Relaxed structures: In2O3

A uniaxial stress strained In2O3 along [010]. Positive strain is tensile. The atoms and the rest of the lattice relaxed, so that the only stress is the imposed one.

In2O3 (Pbcn), relaxed in r2SCAN+D4:
{"group": "Pbcn", "cell": {"a": 7.955, "b": 5.504, "c": 5.598}, "sites": [["In", "8d", 0.1148, 0.2475, 0.029], ["O", "4c", 0, 0.0429, 0.75], ["O", "8d", 0.1507, 0.3904, 0.3954]]}

In2O3 (Pbcn), -1.5% uniaxial strain along [010], relaxed in r2SCAN:
{"group": "Pbcn", "cell": {"a": 8.026, "b": 5.433, "c": 5.63}, "sites": [["In", "8d", 0.1153, 0.2466, 0.0303], ["O", "4c", 0, 0.0448, 0.75], ["O", "8d", 0.1512, 0.3896, 0.3951]]}

In2O3 (Pbcn), -1.5% uniaxial strain along [010], relaxed in PBEsol:
{"group": "Pbcn", "cell": {"a": 8.024, "b": 5.439, "c": 5.628}, "sites": [["In", "8d", 0.1156, 0.2468, 0.0299], ["O", "4c", 0, 0.044, 0.75], ["O", "8d", 0.1508, 0.3891, 0.3953]]}

In2O3 (Pbcn), -1.5% uniaxial strain along [010], relaxed in r2SCAN+D4:
{"group": "Pbcn", "cell": {"a": 8.005, "b": 5.421, "c": 5.618}, "sites": [["In", "8d", 0.1155, 0.2465, 0.0305], ["O", "4c", 0, 0.0451, 0.75], ["O", "8d", 0.1512, 0.3896, 0.3949]]}

In2O3 (Pbcn), -0.75% uniaxial strain along [010], relaxed in r2SCAN:
{"group": "Pbcn", "cell": {"a": 7.999, "b": 5.475, "c": 5.621}, "sites": [["In", "8d", 0.115, 0.2471, 0.0296], ["O", "4c", 0, 0.0437, 0.75], ["O", "8d", 0.151, 0.39, 0.3953]]}

In2O3 (Pbcn), -0.75% uniaxial strain along [010], relaxed in PBEsol:
{"group": "Pbcn", "cell": {"a": 7.996, "b": 5.48, "c": 5.619}, "sites": [["In", "8d", 0.1152, 0.2472, 0.0291], ["O", "4c", 0, 0.0429, 0.75], ["O", "8d", 0.1505, 0.3895, 0.3955]]}

In2O3 (Pbcn), -0.75% uniaxial strain along [010], relaxed in r2SCAN+D4:
{"group": "Pbcn", "cell": {"a": 7.98, "b": 5.463, "c": 5.608}, "sites": [["In", "8d", 0.1151, 0.247, 0.0297], ["O", "4c", 0, 0.044, 0.75], ["O", "8d", 0.1509, 0.39, 0.3952]]}

In2O3 (Pbcn), +0.75% uniaxial strain along [010], relaxed in r2SCAN:
{"group": "Pbcn", "cell": {"a": 7.951, "b": 5.557, "c": 5.601}, "sites": [["In", "8d", 0.1143, 0.2479, 0.0281], ["O", "4c", 0, 0.0418, 0.75], ["O", "8d", 0.1506, 0.3906, 0.3958]]}

In2O3 (Pbcn), +0.75% uniaxial strain along [010], relaxed in PBEsol:
{"group": "Pbcn", "cell": {"a": 7.947, "b": 5.563, "c": 5.599}, "sites": [["In", "8d", 0.1146, 0.2481, 0.0277], ["O", "4c", 0, 0.041, 0.75], ["O", "8d", 0.1502, 0.3903, 0.3958]]}

In2O3 (Pbcn), +0.75% uniaxial strain along [010], relaxed in r2SCAN+D4:
{"group": "Pbcn", "cell": {"a": 7.931, "b": 5.545, "c": 5.588}, "sites": [["In", "8d", 0.1145, 0.2479, 0.0282], ["O", "4c", 0, 0.042, 0.75], ["O", "8d", 0.1506, 0.3907, 0.3957]]}

In2O3 (Pbcn), +1.5% uniaxial strain along [010], relaxed in r2SCAN:
{"group": "Pbcn", "cell": {"a": 7.928, "b": 5.599, "c": 5.592}, "sites": [["In", "8d", 0.114, 0.2483, 0.0274], ["O", "4c", 0, 0.041, 0.75], ["O", "8d", 0.1504, 0.3908, 0.396]]}

In2O3 (Pbcn), +1.5% uniaxial strain along [010], relaxed in PBEsol:
{"group": "Pbcn", "cell": {"a": 7.923, "b": 5.604, "c": 5.59}, "sites": [["In", "8d", 0.1143, 0.2484, 0.027], ["O", "4c", 0, 0.0402, 0.75], ["O", "8d", 0.15, 0.3906, 0.3961]]}

In2O3 (Pbcn), +1.5% uniaxial strain along [010], relaxed in r2SCAN+D4:
{"group": "Pbcn", "cell": {"a": 7.909, "b": 5.587, "c": 5.579}, "sites": [["In", "8d", 0.1142, 0.2483, 0.0275], ["O", "4c", 0, 0.0411, 0.75], ["O", "8d", 0.1504, 0.3909, 0.3959]]}

In2O3 (Pbcn), +1.5% uniaxial strain along [010], other dimensions held, relaxed in r2SCAN:
{"group": "Pbcn", "cell": {"a": 7.975, "b": 5.599, "c": 5.611}, "sites": [["In", "8d", 0.1139, 0.2482, 0.0275], ["O", "4c", 0, 0.0411, 0.75], ["O", "8d", 0.1506, 0.3906, 0.3961]]}

In2O3 (Pbcn), +1.5% uniaxial strain along [010], other dimensions held, relaxed in PBEsol:
{"group": "Pbcn", "cell": {"a": 7.971, "b": 5.604, "c": 5.609}, "sites": [["In", "8d", 0.1142, 0.2483, 0.0271], ["O", "4c", 0, 0.0403, 0.75], ["O", "8d", 0.1502, 0.3903, 0.3962]]}

In2O3 (Pbcn), +1.5% uniaxial strain along [010], other dimensions held, relaxed in r2SCAN+D4:
{"group": "Pbcn", "cell": {"a": 7.955, "b": 5.587, "c": 5.598}, "sites": [["In", "8d", 0.1141, 0.2481, 0.0276], ["O", "4c", 0, 0.0413, 0.75], ["O", "8d", 0.1505, 0.3907, 0.396]]}
